Relaxed structures from a DFT study of interstitial B in HfZrO4 (Cmmm)

They can include metastable forms and reference structures, such as a clean host or a free molecule. Learned potentials proposed many of the starting structures, and made any amorphous part.

A periodic cell (BHf12O48Zr12, charge +3), relaxed in HSE06:
73
Lattice="6.855 -6.8707 0 -6.855 -6.8707 0 0 0 -9.7154" pbc="T T T"
O 2.093 -6.86 -9.713
O 4.742 -6.862 -9.714
Hf 0.016 -6.848 -9.703
O -1.325 -3.456 -9.713
O 1.325 -3.461 -9.712
Hf 3.401 -3.47 -9.703
Hf 3.543 -10.188 -9.633
Hf -0.123 -0.134 -9.632
O -3.489 -8.931 -8.15
O 0.051 -8.259 -8.151
O -0.071 -12.46 -8.082
Zr -0.06 -10.375 -8.069
O 3.359 -8.956 -8.093
Zr -3.38 -6.816 -8.07
Zr 3.376 -6.817 -8.058
O 0.006 -5.576 -8.075
O -3.369 -4.729 -8.083
O 3.411 -4.744 -8.074
Zr 0.041 -3.504 -8.058
O 0.058 -1.365 -8.092
O -1.347 -10.305 -6.509
O 1.312 -10.336 -6.494
Hf 3.41 -10.311 -6.452
Hf -3.463 -10.239 -6.478
Hf 0.025 -6.951 -6.478
O -4.75 -6.854 -6.494
O -2.091 -6.883 -6.51
O 4.771 -6.908 -6.487
O -1.354 -3.413 -6.488
Hf 0.007 -0.008 -6.453
O 2.105 -6.885 -6.443
O 1.312 -3.433 -6.443
Zr 0.002 -10.323 -4.881
Zr -3.441 -6.867 -4.881
Zr 3.499 -6.849 -4.852
O -0.004 -5.56 -4.892
O 3.421 -4.759 -4.893
Zr -0.082 -3.47 -4.853
O 0.025 -12.433 -4.84
O -3.412 -8.97 -4.842
O 3.42 -8.976 -4.823
O -0.026 -8.219 -4.842
O -3.462 -4.756 -4.84
O -0.003 -1.343 -4.822
Hf 3.355 -10.258 -3.261
Hf -6.792 -6.931 -3.259
O 2.123 -6.87 -3.252
Hf 0.064 -6.829 -3.277
Hf 3.353 -3.49 -3.278
O 1.294 -3.449 -3.252
O -1.376 -10.367 -3.248
O 1.277 -10.244 -3.242
O -4.714 -6.944 -3.242
O -2.063 -6.824 -3.247
O 4.816 -6.819 -3.188
O -1.397 -3.499 -3.187
Zr -0.153 -10.178 -1.703
Zr -3.284 -7.01 -1.701
O -3.441 -9.001 -1.615
O 3.416 -9.001 -1.593
O 0.002 -8.189 -1.615
Zr 3.408 -6.86 -1.627
O 0.003 -5.547 -1.624
O 3.414 -4.771 -1.624
Zr 0.01 -3.46 -1.626
O 0.001 -1.318 -1.593
O 0.434 -12.339 -1.548
O -3.87 -4.851 -1.547
B -5.147 -5.159 -0.822
O 1.405 -10.753 -0.082
O -4.846 -6.436 -0.079
O -1.33 -10.324 -0.02
O -2.108 -6.865 -0.019

A periodic cell (BHf12O48Zr12, charge +1), relaxed in HSE06:
73
Lattice="6.855 -6.8707 0 -6.855 -6.8707 0 0 0 -9.7154" pbc="T T T"
O 1.293 -10.376 -9.707
Hf 3.367 -10.323 -9.687
Hf -3.461 -10.234 -9.668
O 4.828 -6.956 -9.652
O -4.71 -6.854 -9.685
O 1.304 -3.442 -9.698
Hf 0.058 -0.09 -9.675
O 2.188 -6.494 -9.344
O 0.075 -8.208 -8.172
O -0.042 -12.426 -8.103
Zr -0.06 -10.318 -8.104
O 3.407 -8.958 -8.108
O -3.432 -8.945 -8.06
Zr -3.256 -6.862 -8.127
O -0.057 -5.55 -8.146
O -3.41 -4.742 -8.129
O 3.591 -4.7 -8.059
Zr -0.061 -3.462 -8.106
Zr 3.579 -6.839 -7.981
O 0.004 -1.348 -8.048
Hf 0.072 -6.902 -6.572
O -1.35 -10.288 -6.46
O 1.306 -10.312 -6.497
Hf 3.394 -10.271 -6.495
O -2.053 -6.867 -6.458
Hf -6.796 -6.834 -6.467
O -4.723 -6.837 -6.529
O 1.309 -3.46 -6.503
Hf 3.405 -3.455 -6.455
O -1.363 -3.43 -6.473
O 2.14 -6.868 -6.419
O 4.816 -6.87 -6.314
Zr -0.02 -10.301 -4.864
O -3.453 -8.961 -4.858
O 3.423 -8.999 -4.857
O -0.035 -8.19 -4.9
Zr -3.496 -6.882 -4.898
O 0.032 -5.524 -4.917
O -3.446 -4.771 -4.889
Zr -0.012 -3.392 -4.882
O 0.052 -1.329 -4.86
O 0.007 -12.415 -4.837
Zr 3.458 -6.881 -4.768
O 3.377 -4.771 -4.796
Hf -0.15 -6.776 -3.403
O 1.304 -10.419 -3.268
O -2.122 -6.88 -3.253
Hf -3.468 -3.511 -3.307
O 1.306 -3.43 -3.254
O -1.359 -10.296 -3.222
Hf -3.457 -10.237 -3.23
O 1.999 -7.211 -3.212
O 4.755 -6.883 -3.156
O -4.763 -6.845 -3.236
O -1.372 -3.418 -3.236
Hf -0.021 -0.033 -3.236
B 1.752 -7.979 -1.954
O 0.346 -8.307 -1.786
O 2.908 -8.901 -1.701
O 0.021 -5.57 -1.695
O -0.002 -12.48 -1.589
Zr -0.037 -10.484 -1.629
O -3.458 -8.934 -1.605
Zr -3.433 -6.848 -1.594
O -3.403 -4.72 -1.618
O 3.363 -4.674 -1.603
Zr -0.015 -3.442 -1.632
O 0.049 -1.36 -1.618
Zr 3.43 -6.673 -1.427
O -1.353 -10.255 -0.053
O -2.003 -6.906 -0.069
Hf 0.259 -6.852 -0.079
O -1.389 -3.365 -0.052

A periodic cell (BHf12O48Zr12, net moment 1 μB), relaxed in HSE06:
73
Lattice="6.855 -6.8707 0 -6.855 -6.8707 0 0 0 -9.7154" pbc="T T T"
O -1.37 -10.306 -9.71
Hf 0.109 -7.236 -9.664
O -2.078 -6.956 -9.699
O 2.122 -6.813 -9.712
O -1.392 -3.408 -9.711
O 1.207 -9.347 -9.593
Hf -0.163 -0.332 -9.618
O 0.024 -5.659 -8.157
O -3.508 -4.737 -8.155
O -0.066 -12.542 -8.133
Zr 0.003 -10.375 -8.13
O -3.496 -8.921 -8.12
O 3.441 -8.947 -8.097
Zr 3.4 -6.858 -8.062
Zr -3.324 -6.816 -8.067
O 3.427 -4.755 -8.108
Zr -0.064 -3.609 -8.124
O 0.018 -1.436 -8.004
O -0.237 -8.247 -7.91
Hf 0.011 -13.713 -6.462
O -1.35 -10.389 -6.478
O 1.328 -10.353 -6.491
Hf -3.429 -10.29 -6.494
Hf 3.416 -10.282 -6.517
O -4.762 -6.863 -6.527
Hf 0 -6.874 -6.455
O 2.098 -6.874 -6.463
O 4.774 -6.871 -6.471
O -2.121 -6.772 -6.47
O -1.34 -3.513 -6.476
O 1.33 -3.501 -6.503
O -3.431 -8.961 -4.87
O 3.462 -8.958 -4.884
O 0.002 -8.214 -4.852
Zr 3.472 -6.852 -4.862
Zr -3.508 -6.842 -4.883
O 0.013 -5.545 -4.85
O -3.453 -4.759 -4.887
O 3.42 -4.758 -4.866
Zr 0.053 -3.469 -4.865
O 0.045 -12.459 -4.823
Zr -0.026 -10.311 -4.824
O 0.052 -1.349 -4.839
O 1.372 -10.334 -3.289
O -2.064 -6.853 -3.348
O 2.123 -6.871 -3.253
Hf -3.416 -3.436 -3.279
O -1.32 -3.444 -3.276
Hf 0.055 -0.096 -3.254
O -1.321 -10.39 -3.21
Hf -3.398 -10.301 -3.24
O -4.72 -6.871 -3.199
Hf 0.047 -6.845 -3.244
O 4.813 -6.827 -3.209
O 1.337 -3.482 -3.219
O 3.4 -8.955 -1.668
O -0.133 -8.214 -1.745
Zr -3.188 -6.864 -1.708
O -3.248 -4.783 -1.676
O -3.437 -8.943 -1.621
Zr 3.413 -6.846 -1.64
O -0.014 -5.636 -1.562
O 3.418 -4.758 -1.618
Zr -0.073 -3.581 -1.605
O -0.019 -1.389 -1.63
O 0.28 -12.481 -1.469
Zr 0.145 -10.27 -1.518
B 1.412 -12.134 -0.625
Hf 3.158 -10.257 -0.067
O -4.859 -6.492 -0.142
O 4.745 -6.904 -0.011
O 1.295 -3.433 -0.01
Hf 3.412 -3.422 -0.005

A periodic cell (BHf12O48Zr12, charge -1), relaxed in HSE06:
73
Lattice="6.855 -6.8707 0 -6.855 -6.8707 0 0 0 -9.7154" pbc="T T T"
Hf 0.093 -7.214 -9.669
O -2.083 -6.961 -9.704
O 2.115 -6.829 -9.708
O -1.399 -3.46 -9.7
O 1.225 -9.382 -9.609
Hf 6.729 -6.895 -9.6
Zr 0.038 -10.448 -8.165
O 3.453 -8.952 -8.117
O -3.5 -8.93 -8.132
Zr 3.414 -6.867 -8.067
Zr -3.354 -6.825 -8.095
O 0.017 -5.646 -8.146
O 3.435 -4.758 -8.097
O -3.53 -4.737 -8.143
Zr -0.049 -3.557 -8.135
O 0.032 -1.389 -8.093
O -0.218 -12.503 -7.887
O -0.212 -8.259 -7.934
O -1.348 -10.353 -6.476
Hf -3.406 -10.288 -6.497
O 1.338 -10.342 -6.499
Hf 3.421 -10.268 -6.521
O -4.768 -6.891 -6.526
Hf -0.011 -6.902 -6.469
O 2.091 -6.871 -6.472
O -2.131 -6.787 -6.496
O -1.333 -3.485 -6.481
O 1.338 -3.478 -6.504
O 4.744 -6.955 -6.443
Hf -0.003 -0.093 -6.424
O -3.423 -8.967 -4.872
O 3.445 -8.961 -4.886
O -0.002 -8.228 -4.856
Zr -3.504 -6.851 -4.892
Zr 3.449 -6.857 -4.854
O 0.007 -5.559 -4.857
O -3.442 -4.765 -4.897
O 3.419 -4.76 -4.87
Zr 0.067 -3.495 -4.858
O 0.036 -12.492 -4.818
Zr -0.021 -10.354 -4.842
O 0.055 -1.399 -4.8
O 1.38 -10.306 -3.292
O -2.071 -6.864 -3.346
Hf -3.41 -3.439 -3.29
O -1.308 -3.42 -3.282
O -1.313 -10.388 -3.217
Hf -3.386 -10.293 -3.237
O -4.709 -6.915 -3.22
Hf 0.027 -6.863 -3.239
O 2.108 -6.873 -3.241
O 4.792 -6.852 -3.212
O 1.346 -3.484 -3.212
Hf 0.04 -0.121 -3.2
O 0.329 -12.475 -1.659
O 3.407 -8.962 -1.665
O -0.114 -8.227 -1.737
Zr -3.228 -6.842 -1.706
O -3.158 -4.775 -1.716
O -3.433 -8.948 -1.617
Zr 3.413 -6.851 -1.631
O -0.016 -5.627 -1.578
O 3.425 -4.761 -1.63
Zr -0.085 -3.536 -1.587
Zr 0.167 -10.306 -1.51
O -0.025 -1.364 -1.542
B 1.328 -12.058 -0.557
Hf 3.179 -10.29 -0.088
O -4.815 -6.44 -0.147
O -1.371 -10.306 -0.002
O 4.737 -6.809 -0.011
O 1.308 -3.477 -0.015
Hf 3.414 -3.429 -0.012

A periodic cell (BHf12O48Zr12, charge -2, net moment 1 μB), relaxed in HSE06:
73
Lattice="6.855 -6.8707 0 -6.855 -6.8707 0 0 0 -9.7154" pbc="T T T"
O -1.322 -10.371 -9.671
O 4.777 -6.875 -9.656
O -2.117 -6.836 -9.691
O -1.29 -3.55 -9.658
O 0.06 -12.436 -8.097
Zr 0.051 -10.327 -8.098
O -3.425 -8.994 -8.099
O 3.418 -9.024 -8.097
O -0.013 -8.23 -8.096
Zr -3.463 -6.92 -8.097
Zr 3.394 -6.926 -8.097
O 0.052 -5.574 -8.095
O -3.447 -4.828 -8.098
O 3.362 -4.788 -8.097
Zr 0.084 -3.48 -8.097
O 0.032 -1.369 -8.098
O -1.32 -10.363 -6.524
O -4.773 -6.891 -6.462
Hf -0.01 -6.891 -6.473
O 4.778 -6.873 -6.538
O -2.115 -6.846 -6.5
Hf -3.394 -3.526 -6.479
O -1.291 -3.546 -6.536
Hf 3.442 -3.462 -6.465
Hf -0.014 -0.029 -6.48
O 1.352 -10.304 -6.449
O 2.082 -6.917 -6.449
O 1.348 -3.453 -6.435
O 3.738 -9.014 -5.042
O -0.011 -12.439 -4.881
Zr -0.029 -10.322 -4.866
O -3.429 -8.977 -4.862
O -0.183 -8.246 -4.938
Zr -3.417 -6.82 -4.851
O -0.048 -5.571 -4.869
O 3.509 -4.744 -4.881
Zr -0.062 -3.471 -4.852
O -0.015 -1.352 -4.858
Zr 3.474 -6.916 -4.843
O -3.451 -4.743 -4.816
O 2.076 -6.358 -3.261
O 1.297 -10.45 -3.241
O -1.34 -10.322 -3.24
Hf 3.342 -9.972 -3.237
B 2.072 -7.827 -3.228
Hf -6.835 -6.873 -3.237
O -4.764 -6.886 -3.239
O -2.126 -6.915 -3.24
Hf -0.017 -6.924 -3.234
O 4.825 -6.793 -3.237
O 1.307 -3.465 -3.24
O -1.362 -3.415 -3.24
Hf 3.399 -3.445 -3.24
O -3.452 -4.743 -1.663
O -0.012 -12.436 -1.597
Zr -0.028 -10.317 -1.612
O -3.428 -8.977 -1.617
Zr 3.469 -6.913 -1.631
Zr -3.416 -6.821 -1.626
O -0.037 -5.571 -1.609
O 3.499 -4.746 -1.601
Zr -0.061 -3.468 -1.627
O -0.013 -1.353 -1.619
O -0.21 -8.249 -1.531
O 3.746 -9.012 -1.438
O 1.353 -10.299 -0.032
O -4.773 -6.892 -0.016
Hf -0.01 -6.892 -0.004
O 2.079 -6.916 -0.023
Hf -3.393 -3.523 -0.002
O 1.348 -3.453 -0.043
Hf 3.441 -3.463 -0.015
Hf -0.015 -0.026 0

A periodic cell (BHf12O48Zr12, charge -3), relaxed in HSE06:
73
Lattice="6.855 -6.8707 0 -6.855 -6.8707 0 0 0 -9.7154" pbc="T T T"
O -1.318 -10.34 -9.66
O 2.05 -6.897 -9.699
O -2.135 -6.783 -9.681
O 4.772 -6.837 -9.639
O -1.284 -3.539 -9.642
O 0.067 -12.398 -8.092
Zr 0.055 -10.291 -8.093
O 3.426 -8.99 -8.091
O -3.427 -8.947 -8.093
O -0.049 -8.201 -8.092
Zr -3.495 -6.873 -8.092
Zr 3.41 -6.882 -8.094
O 0.041 -5.543 -8.094
O -3.468 -4.783 -8.093
O 3.351 -4.74 -8.091
Zr 0.099 -3.45 -8.092
O 0.025 -1.337 -8.092
Hf -3.414 -10.287 -6.453
O -1.318 -10.337 -6.523
O -4.789 -6.859 -6.453
Hf -0.03 -6.86 -6.47
O 2.051 -6.899 -6.48
Hf 6.813 -6.866 -6.469
O -2.135 -6.787 -6.501
O 4.77 -6.838 -6.541
Hf -3.384 -3.48 -6.467
O -1.283 -3.539 -6.541
O 1.353 -10.241 -6.437
O 1.346 -3.408 -6.426
O 3.823 -8.99 -5.037
O -0.02 -12.397 -4.88
Zr -0.031 -10.265 -4.851
O -0.275 -8.215 -4.941
O -0.02 -5.538 -4.869
O 3.496 -4.699 -4.892
O -0.017 -1.318 -4.852
O -3.429 -8.94 -4.847
Zr 3.378 -6.91 -4.817
Zr -3.421 -6.779 -4.834
O -3.475 -4.706 -4.822
Zr -0.078 -3.432 -4.842
Hf -0.022 -13.694 -3.233
O 1.288 -10.412 -3.235
O -1.353 -10.308 -3.235
Hf 3.323 -9.884 -3.233
B 2.077 -7.812 -3.227
Hf 0.049 -6.89 -3.23
O -4.776 -6.846 -3.233
O -2.121 -6.847 -3.236
O 4.809 -6.78 -3.233
O 2.134 -6.251 -3.236
O -1.368 -3.403 -3.235
O 1.295 -3.426 -3.234
Hf 3.386 -3.448 -3.233
O -0.021 -12.395 -1.588
Zr -0.031 -10.263 -1.617
O -3.428 -8.939 -1.62
Zr 3.379 -6.905 -1.645
Zr -3.417 -6.78 -1.635
O -0.019 -5.535 -1.599
O -3.476 -4.704 -1.646
O 3.495 -4.698 -1.577
Zr -0.079 -3.43 -1.625
O -0.016 -1.319 -1.615
O -0.286 -8.219 -1.526
O 3.828 -8.988 -1.433
Hf -3.413 -10.287 -0.015
O 1.353 -10.238 -0.033
O -4.788 -6.858 -0.015
Hf -0.03 -6.862 -0.004
Hf 6.814 -6.865 -0.001
Hf -3.383 -3.477 -0.002
O 1.347 -3.408 -0.043

A periodic cell (BHf12O48Zr12, charge -4, net moment 1 μB), relaxed in HSE06:
73
Lattice="6.855 -6.8707 0 -6.855 -6.8707 0 0 0 -9.7154" pbc="T T T"
O -1.276 -10.318 -9.693
O 1.436 -10.203 -9.703
O 4.716 -6.87 -9.676
O -2.175 -6.785 -9.666
Hf -0.073 -6.776 -9.714
Hf -3.336 -3.54 -9.706
O -1.224 -3.572 -9.635
O 0.031 -12.384 -8.097
Zr 0.031 -10.247 -8.097
O -3.417 -9.019 -8.097
O 3.516 -9.02 -8.097
O -0.071 -8.149 -8.097
Zr -3.517 -6.954 -8.096
Zr 3.382 -6.939 -8.096
O 0.085 -5.501 -8.097
O -3.446 -4.837 -8.097
O 3.394 -4.811 -8.097
Zr 0.162 -3.382 -8.097
O -0.002 -1.312 -8.097
O -1.225 -3.574 -6.559
O -1.276 -10.32 -6.5
O 1.436 -10.205 -6.492
O 2.027 -6.975 -6.461
O -4.821 -6.897 -6.463
O 4.716 -6.87 -6.517
O -2.175 -6.786 -6.527
Hf -0.074 -6.775 -6.481
Hf 6.775 -6.818 -6.453
Hf -3.336 -3.54 -6.487
Hf -3.327 -10.38 -6.433
O 1.4 -3.419 -6.43
O 3.956 -9.07 -5.038
O -0.4 -8.126 -5.013
O -0.04 -12.369 -4.905
O -3.402 -9.001 -4.863
Zr -3.476 -6.86 -4.857
O -3.418 -4.789 -4.865
O 3.44 -4.819 -4.859
Zr 3.344 -7.112 -4.825
O -0.024 -5.533 -4.834
Zr -0.026 -3.408 -4.839
O -0.025 -1.289 -4.849
Zr 0.205 -10.08 -4.747
Hf -0.05 -13.573 -3.24
O 1.428 -10.841 -3.24
O -1.303 -10.317 -3.24
Hf 3.351 -10.066 -3.239
B 1.908 -8.233 -3.238
Hf -0.115 -7.006 -3.24
O -4.806 -6.898 -3.239
O -2.181 -6.877 -3.24
O 4.73 -6.852 -3.239
O 1.976 -6.667 -3.237
O -1.31 -3.464 -3.24
Hf 3.49 -3.524 -3.24
O 1.345 -3.425 -3.239
Zr 0.206 -10.079 -1.733
Zr 3.347 -7.112 -1.651
O -0.041 -12.368 -1.573
O -3.402 -9.001 -1.616
Zr -3.474 -6.86 -1.621
O -0.025 -5.533 -1.643
O -3.417 -4.789 -1.613
O 3.441 -4.817 -1.62
Zr -0.027 -3.407 -1.64
O -0.025 -1.289 -1.629
O -0.404 -8.127 -1.465
O 3.957 -9.071 -1.441
Hf -3.326 -10.38 -0.044
O 2.028 -6.974 -0.017
O -4.82 -6.898 -0.016
Hf 6.777 -6.818 -0.026
O 1.401 -3.419 -0.048

A periodic cell (BHf12O48Zr12, charge -5), relaxed in HSE06:
73
Lattice="6.855 -6.8707 0 -6.855 -6.8707 0 0 0 -9.7154" pbc="T T T"
O -1.291 -10.31 -9.692
O 1.437 -10.204 -9.667
O 4.721 -6.867 -9.675
O -2.172 -6.789 -9.667
Hf -3.358 -3.535 -9.71
O -1.226 -3.572 -9.628
O 0.022 -12.38 -8.097
Zr 0.01 -10.234 -8.096
O -3.426 -9.019 -8.097
O 3.529 -9.015 -8.097
O -0.082 -8.136 -8.097
Zr -3.503 -6.955 -8.096
Zr 3.387 -6.939 -8.096
O 0.093 -5.49 -8.098
O -3.431 -4.835 -8.097
O 3.389 -4.812 -8.096
Zr 0.154 -3.37 -8.097
O -0.001 -1.307 -8.097
O -1.226 -3.575 -6.565
O -1.292 -10.312 -6.502
O 1.437 -10.206 -6.528
O 2.028 -6.981 -6.471
O -4.818 -6.899 -6.47
O 4.721 -6.868 -6.518
O -2.172 -6.789 -6.526
Hf -0.057 -6.756 -6.479
Hf 6.77 -6.808 -6.451
Hf -3.358 -3.534 -6.482
Hf -3.327 -10.388 -6.429
O 1.397 -3.414 -6.43
O 4.007 -9.072 -5.045
O -0.398 -8.111 -5.028
O -0.026 -12.359 -4.918
O -3.404 -9.003 -4.862
Zr -3.484 -6.865 -4.864
O -3.414 -4.803 -4.88
O 3.422 -4.826 -4.856
Zr 3.345 -7.164 -4.798
O -0.032 -5.522 -4.834
Zr -0.036 -3.396 -4.84
O -0.018 -1.277 -4.844
Zr 0.245 -10.036 -4.713
Hf -0.045 -13.529 -3.24
O 1.437 -10.888 -3.238
O -1.307 -10.333 -3.241
Hf 3.333 -10.068 -3.24
B 1.876 -8.308 -3.238
Hf -0.14 -7.031 -3.24
O -4.802 -6.899 -3.238
O -2.192 -6.88 -3.24
O 4.749 -6.802 -3.239
O 1.933 -6.73 -3.238
O -1.306 -3.467 -3.239
Hf 3.501 -3.541 -3.24
O 1.34 -3.42 -3.239
Zr 0.243 -10.036 -1.765
Zr 3.346 -7.166 -1.68
O -0.028 -12.359 -1.559
O -3.403 -9.004 -1.617
Zr -3.481 -6.865 -1.614
O -0.033 -5.521 -1.644
O -3.413 -4.804 -1.598
O 3.423 -4.824 -1.623
Zr -0.037 -3.396 -1.638
O -0.019 -1.277 -1.633
O -0.404 -8.112 -1.451
O 4.004 -9.074 -1.435
Hf -3.327 -10.388 -0.049
O 2.028 -6.981 -0.007
O -4.818 -6.899 -0.009
Hf -0.055 -6.758 -0.001
Hf 6.771 -6.809 -0.027
O 1.398 -3.414 -0.049

A periodic cell (BHf12O48Zr12, charge +2, net moment 1 μB), relaxed in HSE06:
73
Lattice="6.855 -6.8707 0 -6.855 -6.8707 0 0 0 -9.7154" pbc="T T T"
O 2.088 -6.871 -9.71
O 4.734 -6.872 -9.714
Hf 0.015 -6.845 -9.703
O 1.308 -3.458 -9.709
Hf 3.397 -3.493 -9.702
Hf 6.726 -6.99 -9.634
Hf -3.291 -3.333 -9.63
Zr -0.019 -10.332 -8.162
O -3.494 -8.934 -8.155
O -0.054 -12.463 -8.096
O 3.353 -8.963 -8.099
O 0.036 -8.21 -8.122
Zr -3.379 -6.83 -8.073
Zr 3.367 -6.821 -8.055
O 0.006 -5.558 -8.075
O 3.357 -4.761 -8.059
O -3.351 -4.744 -8.078
O 0.055 -1.353 -8.091
Zr 0.049 -3.489 -8.047
Hf 0.009 -13.713 -6.462
O -1.364 -10.269 -6.511
O 1.321 -10.313 -6.46
Hf -3.427 -10.24 -6.481
O -2.094 -6.884 -6.508
Hf 0.021 -6.93 -6.473
O 4.77 -6.9 -6.497
O -4.749 -6.849 -6.494
O -1.355 -3.402 -6.489
Hf 3.379 -10.322 -6.449
O 2.107 -6.893 -6.432
O 1.312 -3.419 -6.436
Zr -0.038 -10.304 -4.872
Zr -3.44 -6.873 -4.881
Zr 3.508 -6.855 -4.853
O -0.007 -5.538 -4.889
O 3.436 -4.766 -4.891
Zr -0.082 -3.446 -4.851
O 0.007 -12.422 -4.839
O -3.418 -8.968 -4.842
O 3.449 -8.975 -4.825
O -0.035 -8.192 -4.841
O -3.447 -4.765 -4.839
O -0.008 -1.322 -4.827
Hf 3.34 -10.266 -3.263
O 1.297 -10.236 -3.272
Hf -6.79 -6.913 -3.259
O 2.124 -6.883 -3.264
O -2.063 -6.829 -3.254
Hf 0.062 -6.817 -3.275
Hf 3.403 -3.496 -3.269
O 1.303 -3.432 -3.261
O -1.38 -10.333 -3.213
O -4.713 -6.949 -3.247
O 4.812 -6.818 -3.178
O -1.393 -3.488 -3.183
Zr -3.277 -7.033 -1.701
Zr -0.073 -10.162 -1.593
O -3.467 -9.01 -1.605
O 3.396 -9.011 -1.585
O -0.002 -8.146 -1.633
Zr 3.397 -6.868 -1.627
O 0.007 -5.532 -1.621
O -3.844 -4.879 -1.562
O 3.347 -4.794 -1.634
Zr 0.032 -3.446 -1.637
O -0.006 -1.31 -1.6
O 0.463 -12.363 -1.546
B -5.109 -5.195 -0.832
O 1.466 -10.817 -0.073
O -4.821 -6.472 -0.091
O -1.425 -10.489 -0.032
O -2.103 -6.872 -0.019
O -1.318 -3.452 -0.002

A periodic cell (BHf12O48Zr12, charge +3), relaxed in DD-RSH-CAM:
73
Lattice="6.855 -6.8707 0 -6.855 -6.8707 0 0 0 -9.7154" pbc="T T T"
Hf 0.012 -6.853 -9.703
O 2.092 -6.863 -9.713
O 1.324 -3.457 -9.712
Hf 3.405 -3.466 -9.704
Hf 6.727 -6.996 -9.636
Hf -3.31 -3.324 -9.636
O -0.075 -12.46 -8.079
Zr -0.061 -10.376 -8.072
O 3.375 -8.962 -8.094
O -3.483 -8.935 -8.146
O 0.045 -8.255 -8.145
Zr -3.378 -6.815 -8.072
Zr 3.377 -6.821 -8.063
O 0.006 -5.572 -8.081
O -3.364 -4.73 -8.08
O 3.411 -4.747 -8.081
Zr 0.04 -3.499 -8.062
O 0.041 -1.357 -8.094
O -1.339 -10.308 -6.512
O 1.308 -10.334 -6.494
Hf 3.412 -10.315 -6.453
Hf -3.459 -10.247 -6.484
O -4.746 -6.856 -6.494
O -2.099 -6.882 -6.512
Hf 0.021 -6.943 -6.484
O 4.76 -6.899 -6.482
O -1.343 -3.421 -6.482
Hf 0.004 -0.004 -6.451
O 2.109 -6.882 -6.449
O 1.308 -3.436 -6.449
Zr 0.005 -10.324 -4.881
Zr -3.443 -6.866 -4.881
O -0.007 -5.564 -4.886
O 3.424 -4.754 -4.886
O 0.02 -12.434 -4.84
O -3.416 -8.977 -4.849
O 3.421 -8.98 -4.822
O -0.022 -8.212 -4.849
Zr 3.491 -6.85 -4.849
O -3.458 -4.754 -4.84
Zr -0.074 -3.468 -4.849
O -0.005 -1.339 -4.822
Hf 3.359 -10.26 -3.26
Hf 0.053 -6.832 -3.271
Hf 3.364 -3.487 -3.271
Hf 0.058 -0.058 -3.259
O -1.361 -10.355 -3.239
O 1.278 -10.242 -3.249
O -4.716 -6.947 -3.25
O 2.119 -6.867 -3.249
O -2.076 -6.835 -3.239
O 4.805 -6.824 -3.189
O -1.387 -3.494 -3.189
O 1.298 -3.452 -3.249
Zr -0.138 -10.175 -1.697
Zr -3.3 -7.015 -1.698
O -3.436 -9.001 -1.615
O 3.416 -9.005 -1.593
O -0.003 -8.188 -1.615
Zr 3.405 -6.86 -1.625
O 0.003 -5.548 -1.621
O 3.414 -4.771 -1.621
Zr 0.013 -3.459 -1.626
O 0.001 -1.314 -1.594
O 0.443 -12.335 -1.543
O -3.877 -4.854 -1.542
B -5.146 -5.159 -0.82
O 1.413 -10.761 -0.086
O -4.852 -6.43 -0.085
O -1.319 -10.324 -0.023
O -2.119 -6.866 -0.023
O 4.74 -6.868 -0.001
O -1.322 -3.451 -0.001

A periodic cell (BHf12O48Zr12, charge +1), relaxed in DD-RSH-CAM:
73
Lattice="6.855 -6.8707 0 -6.855 -6.8707 0 0 0 -9.7154" pbc="T T T"
O 1.294 -10.372 -9.707
Hf 3.371 -10.327 -9.687
Hf -3.456 -10.236 -9.668
O -4.715 -6.859 -9.692
O 1.302 -3.439 -9.701
Hf 0.048 -0.081 -9.675
O 4.818 -6.946 -9.646
O 2.19 -6.504 -9.348
O 0.073 -8.202 -8.168
O -0.036 -12.426 -8.098
Zr -0.052 -10.315 -8.104
O 3.41 -8.964 -8.107
O -3.428 -8.949 -8.064
Zr -3.275 -6.866 -8.128
O -0.046 -5.547 -8.14
O -3.41 -4.741 -8.131
O 3.579 -4.698 -8.056
Zr -0.054 -3.457 -8.106
O 0.003 -1.342 -8.054
Zr 3.568 -6.84 -7.983
Hf 0.066 -6.899 -6.566
O -1.343 -10.29 -6.463
O 1.306 -10.31 -6.496
Hf 3.398 -10.276 -6.496
O -2.064 -6.867 -6.469
Hf -6.801 -6.838 -6.466
O -4.723 -6.843 -6.518
O 1.306 -3.455 -6.499
Hf 3.409 -3.452 -6.456
O -1.354 -3.429 -6.475
O 2.14 -6.869 -6.417
O 4.807 -6.871 -6.322
Zr -0.021 -10.302 -4.867
O -3.451 -8.964 -4.855
O 3.425 -9.005 -4.859
O -0.04 -8.187 -4.898
Zr -3.49 -6.884 -4.897
O 0.023 -5.529 -4.908
O -3.446 -4.771 -4.888
Zr -0.011 -3.393 -4.879
O 0.045 -1.329 -4.858
O 0.006 -12.418 -4.84
Zr 3.462 -6.886 -4.774
O 3.381 -4.771 -4.798
Hf -0.15 -6.781 -3.395
O 1.301 -10.415 -3.273
O -2.123 -6.878 -3.251
Hf -3.469 -3.513 -3.309
O 1.303 -3.428 -3.251
O -1.351 -10.296 -3.22
Hf -3.454 -10.243 -3.229
O 2.002 -7.211 -3.214
O 4.753 -6.878 -3.169
O -4.757 -6.849 -3.239
O -1.368 -3.423 -3.235
Hf -0.02 -0.031 -3.237
B 1.763 -7.978 -1.958
O 0.363 -8.302 -1.784
O 2.912 -8.903 -1.708
O 0.019 -5.571 -1.69
O -0.003 -12.476 -1.593
Zr -0.029 -10.481 -1.63
O -3.453 -8.939 -1.606
Zr -3.434 -6.852 -1.594
O -3.411 -4.72 -1.619
O 3.365 -4.672 -1.601
Zr -0.016 -3.438 -1.632
O 0.038 -1.354 -1.617
Zr 3.434 -6.67 -1.433
O -1.343 -10.264 -0.052
O -2.019 -6.903 -0.062
Hf 0.256 -6.841 -0.069
O -1.382 -3.371 -0.05
